Relaxed structures: CdTeMoO6

Biaxial strain was applied to a sheet of CdTeMoO6 in its plane. Positive strain is tensile. Only the atoms relaxed in the strained cells.

A sheet of CdTeMoO6, relaxed in LDA (GPAW):
18
Lattice="5.169 0 0 0 5.169 0 0 0 20.8571" pbc="T T F"
O 1.631 0.953 6.618
O 3.538 4.216 6.618
Mo 2.584 0 7.632
Te 0 2.584 8.086
O 3.727 1.143 8.514
O 1.442 4.026 8.514
O 1.016 1.569 9.307
O 4.153 3.6 9.307
Cd 0 0 10.429
Cd 2.584 2.584 10.429
O 3.6 1.016 11.55
O 1.569 4.153 11.55
O 1.143 1.442 12.343
O 4.026 3.727 12.343
Te 2.584 0 12.771
Mo 0 2.584 13.225
O 4.216 1.631 14.239
O 0.953 3.538 14.239

A sheet of CdTeMoO6, +0.5% biaxial strain in its plane, relaxed in LDA (GPAW):
18
Lattice="5.1947 0 0 0 5.1947 0 0 0 20.8571" pbc="T T F"
O 1.644 0.953 6.633
O 3.55 4.242 6.633
Mo 2.597 0 7.646
Te 0 2.597 8.1
O 3.746 1.149 8.521
O 1.448 4.046 8.521
O 1.016 1.581 9.319
O 4.179 3.614 9.319
Cd 0 0 10.429
Cd 2.597 2.597 10.429
O 3.614 1.016 11.538
O 1.581 4.179 11.538
O 1.149 1.448 12.336
O 4.046 3.746 12.336
Te 2.597 0 12.757
Mo 0 2.597 13.211
O 4.242 1.644 14.224
O 0.953 3.55 14.224

A sheet of CdTeMoO6, +1% biaxial strain in its plane, relaxed in LDA (GPAW):
18
Lattice="5.2206 0 0 0 5.2206 0 0 0 20.8571" pbc="T T F"
O 1.658 0.953 6.648
O 3.563 4.268 6.648
Mo 2.61 0 7.66
Te 0 2.61 8.114
O 3.765 1.155 8.528
O 1.455 4.066 8.528
O 1.017 1.594 9.331
O 4.204 3.627 9.331
Cd 0 0 10.429
Cd 2.61 2.61 10.429
O 3.627 1.017 11.527
O 1.594 4.204 11.527
O 1.155 1.455 12.329
O 4.066 3.765 12.329
Te 2.61 0 12.743
Mo 0 2.61 13.197
O 4.268 1.658 14.209
O 0.953 3.563 14.209

A sheet of CdTeMoO6, +1.5% biaxial strain in its plane, relaxed in LDA (GPAW):
18
Lattice="5.2464 0 0 0 5.2464 0 0 0 20.8571" pbc="T T F"
O 1.671 0.952 6.662
O 3.576 4.294 6.662
Mo 2.623 0 7.674
Te 0 2.623 8.128
O 3.784 1.161 8.534
O 1.463 4.086 8.534
O 1.017 1.606 9.342
O 4.23 3.64 9.342
Cd 0 0 10.429
Cd 2.623 2.623 10.429
O 3.64 1.017 11.515
O 1.606 4.23 11.515
O 1.161 1.463 12.323
O 4.086 3.784 12.323
Te 2.623 0 12.729
Mo 0 2.623 13.183
O 4.294 1.671 14.195
O 0.952 3.576 14.195
